Relaxed structures: CsSbF6

Films of CsSbF6 with (11-20) faces were cut to different thicknesses. Each has the bulk's composition, and bare surfaces. The in-plane lattice was held at the bulk's, and all atoms relaxed.

CsSbF6 (R-3), relaxed in r2SCAN (VASP) (doubtful):
{"group": "R-3", "cell": {"a": 7.823, "c": 8.047}, "sites": [["Cs", "3b", 0, 0, 0.5], ["F", "18f", 0.0492, 0.2163, 0.1384], ["Sb", "3a", 0, 0, 0]]}

CsSbF6 (R-3), relaxed in optB88-vdW (SIESTA):
{"group": "R-3", "cell": {"a": 7.834, "c": 7.985}, "sites": [["Cs", "3b", 0, 0, 0.5], ["F", "18f", 0.0437, 0.2201, 0.1446], ["Sb", "3a", 0, 0, 0]]}

The (11-20) surface of CsSbF6 (R-3), 3.8 Å film, relaxed in r2SCAN (VASP) (doubtful):
8
Lattice="5.253 0.0107 0 -1.1565 6.9174 0 0 0 16.0098" pbc="T T F"
F 3.858 2.597 6.537
F 0.916 3.934 6.945
F 3.879 5.148 7.549
Cs 2.627 0.005 8.005
Sb -0.578 3.459 8.005
F 0.217 1.78 8.46
F 3.181 2.994 9.064
F 0.239 4.331 9.473

The (11-20) surface of CsSbF6 (R-3), 3.8 Å film, relaxed in LDA (Quantum ESPRESSO):
8
Lattice="5.0829 -0.0022 0 -1.1355 6.678 0 0 0 16.0098" pbc="T T F"
F 3.689 2.471 6.536
F 0.938 3.808 6.954
F 3.745 5.034 7.555
Cs 2.541 -0.001 8.005
Sb -0.568 3.339 8.005
F 0.203 1.642 8.455
F 3.009 2.867 9.055
F 0.258 4.205 9.474

The (11-20) surface of CsSbF6 (R-3), 3.8 Å film, relaxed in optB88-vdW (SIESTA):
8
Lattice="5.247 -0.0108 0 -1.1834 6.8832 0 0 0 16.0098" pbc="T T F"
F 3.825 2.515 6.496
F 0.984 3.851 6.936
F 3.914 5.182 7.468
Cs 2.624 -0.005 8.005
Sb -0.592 3.442 8.005
F 0.149 1.69 8.542
F 3.079 3.021 9.073
F 0.238 4.358 9.514

The (11-20) surface of CsSbF6 (R-3), 7.6 Å film, relaxed in r2SCAN (VASP):
16
Lattice="5.253 0.0107 0 -1.1565 6.9174 0 0 0 19.7907" pbc="T T F"
F 3.817 2.624 6.446
F 0.941 3.88 6.884
F 3.945 5.162 7.474
Sb 4.668 3.456 7.91
Cs 1.476 6.906 7.972
F 0.147 1.745 8.37
F 3.148 3.056 8.981
F 0.26 4.232 9.425
F 3.258 6.155 10.366
F 1.527 0.414 10.809
F 4.528 1.724 11.421
Cs 2.042 3.481 11.818
Sb 0.006 0.014 11.88
F -0.427 5.225 12.317
F 2.578 6.507 12.906
F 0.858 0.846 13.345

The (11-20) surface of CsSbF6 (R-3), 7.6 Å film, relaxed in LDA (Quantum ESPRESSO):
16
Lattice="5.0829 -0.0022 0 -1.1355 6.678 0 0 0 19.7907" pbc="T T F"
F 3.661 2.479 6.531
F 0.965 3.757 6.981
F 3.803 5.039 7.534
Sb 4.507 3.327 7.992
Cs 1.412 6.661 8.028
F 0.143 1.624 8.466
F 2.971 2.936 9.049
F 0.259 4.128 9.509
F 3.12 5.886 10.282
F 1.545 0.401 10.742
F 4.372 1.712 11.325
Sb 0.008 0.01 11.799
Cs 1.968 3.354 11.763
F -0.423 4.976 12.257
F 2.414 6.258 12.81
F 0.854 0.857 13.26

The (11-20) surface of CsSbF6 (R-3), 7.6 Å film, relaxed in optB88-vdW (SIESTA):
16
Lattice="5.247 -0.0108 0 -1.1834 6.8832 0 0 0 19.7907" pbc="T T F"
F 3.828 2.558 6.415
F 1.026 3.859 6.888
F 3.972 5.208 7.415
Sb -0.571 3.456 7.922
Cs 2.642 0.008 7.969
F 0.15 1.706 8.457
F 3.077 3.064 8.992
F 0.272 4.303 9.481
F 3.199 6.011 10.31
F 1.578 0.367 10.798
F 4.505 1.725 11.333
Cs 2.013 3.422 11.821
Sb 4.043 6.858 11.868
F -0.5 5.106 12.376
F 2.446 6.455 12.902
F 0.828 0.873 13.375

The (11-20) surface of CsSbF6 (R-3), 11.3 Å film, relaxed in r2SCAN (VASP):
24
Lattice="5.253 0.0107 0 -1.1565 6.9174 0 0 0 23.5717" pbc="T T F"
F 3.824 2.581 6.375
F 0.941 3.843 6.81
F 3.943 5.125 7.39
Sb 4.669 3.422 7.839
Cs 1.468 6.873 7.864
F 0.153 1.715 8.305
F 3.149 3.021 8.907
F 0.256 4.215 9.346
F 3.219 6.158 10.289
F 1.537 0.366 10.733
F 4.576 1.725 11.339
Sb 0 0 11.786
Cs 2.048 3.464 11.786
F -0.479 5.203 12.232
F 2.559 6.562 12.838
F 0.878 0.771 13.283
F 3.841 2.713 14.225
F 0.948 3.907 14.665
F 3.944 5.213 15.266
Cs 2.629 0.055 15.708
Sb -0.573 3.506 15.732
F 0.154 1.803 16.182
F 3.156 3.085 16.762
F 0.272 4.347 17.196

The (11-20) surface of CsSbF6 (R-3), 11.3 Å film, relaxed in LDA (Quantum ESPRESSO):
24
Lattice="5.0829 -0.0022 0 -1.1355 6.678 0 0 0 23.5717" pbc="T T F"
F 3.672 2.452 6.522
F 0.965 3.739 6.982
F 3.793 5.014 7.52
Sb 4.504 3.307 7.988
Cs 1.404 6.643 8.004
F 0.147 1.607 8.468
F 2.965 2.907 9.036
F 0.242 4.123 9.504
F 3.088 5.884 10.285
F 1.554 0.365 10.752
F 4.411 1.71 11.313
Sb 0 0 11.786
Cs 1.974 3.338 11.786
F -0.463 4.966 12.259
F 2.393 6.311 12.82
F 0.86 0.792 13.286
F 3.705 2.553 14.068
F 0.982 3.769 14.536
F 3.801 5.069 15.104
Cs 2.543 0.033 15.568
Sb -0.557 3.369 15.584
F 0.154 1.662 16.052
F 2.983 2.937 16.59
F 0.275 4.224 17.05

The (11-20) surface of CsSbF6 (R-3), 11.3 Å film, relaxed in optB88-vdW (SIESTA):
24
Lattice="5.247 -0.0108 0 -1.1834 6.8832 0 0 0 23.5717" pbc="T T F"
F 3.804 2.549 6.351
F 1.002 3.845 6.825
F 3.95 5.197 7.35
Cs 2.614 -0.001 7.883
Sb 4.652 3.434 7.861
F 0.122 1.691 8.393
F 3.052 3.05 8.927
F 0.245 4.296 9.418
F 3.199 6.05 10.233
F 1.613 0.382 10.742
F 4.556 1.749 11.286
Sb 0 0 11.786
Cs 2.032 3.436 11.786
F -0.493 5.123 12.286
F 2.451 6.49 12.829
F 0.864 0.822 13.339
F 3.819 2.576 14.154
F 1.012 3.822 14.645
F 3.941 5.182 15.179
Sb -0.588 3.439 15.711
Cs 1.45 6.873 15.689
F 0.114 1.675 16.222
F 3.062 3.028 16.747
F 0.259 4.324 17.221
